Computed properties of ZrCo3Ge4 (Pm)

This crystal was built from ZrNi3Ge4 (Pm; itself made from NiGe by substitution) by replacing Ni by Co.

The geometry is from r2SCAN (VASP, 500 eV cutoff) under symmetry constraints. Single-point runs followed with RPA@r2SCAN (VASP). Values from PBEsol (Quantum ESPRESSO) follow a separate relaxation.

Computing times, on virtual CPUs of a shared Intel Xeon server
Method | k-points | One run
r2SCAN (VASP) | 6×9×7 | not given
r2SCAN (GPAW) | 6×9×7 | 5.8 min on 8 CPUs
PBEsol (Quantum ESPRESSO) | 6×9×7 | not given
RPA@r2SCAN (VASP) | n/a | not given
One run is the wall time to compute the 8-atom cell from scratch, at fixed geometry with those k-points, plus any analysis of its bands, orbitals and charges, which differs between methods. The RPA's time for a cell covers about twenty starts of its program, on the primitive cell and several k-meshes, which count as one run.

An atom moved by 0.9 Å as the cell relaxed, so its bonds may not be those that it was built with. The cell's proportions changed by 56% as it relaxed. The properties listed below are for a state with no moment on Co. The RPA's numerical error is about 5 meV per atom in a crystal with a clear gap and 15 in one without, or at times three times that, so it doesn't resolve smaller differences. Its formation energies count from magnetic elements whose own energies can be 0.1 to 0.2 eV per atom off. The density of states is a broadened average over interpolated bands, and can be 20% or more from the value at the Fermi level itself.

Property | r2SCAN | PBEsol | RPA@r2SCAN
Formation energy (eV/atom) | −0.149 | −0.302 | −0.178
Volume per atom (Å³) | 14.53 | 14.17 | n/a
Density of states at E_F (states/eV per atom) | 0.56 | 0.64 | n/a

It has no band gap in r2SCAN, and the states at the Fermi level are mainly Co d.

At 0 K, the machine-learned potential MACE-MPA-0 finds no imaginary vibration in a supercell of 64 atoms.

The crystal is monoclinic (Pm). Its primitive cell in extended XYZ format, in Å:
8
Lattice="5.3141 0 -0.579 0 3.7016 0 -0.5772 0 5.9722" pbc="T T T"
Co 2.505 0 3.712
Co 2.175 1.851 1.318
Co 4.822 1.851 0.856
Ge 3.352 0 0.321
Ge 1.615 1.851 4.681
Ge 0.751 0 2.257
Ge 3.889 1.851 3.018
Zr -0.161 0 5.409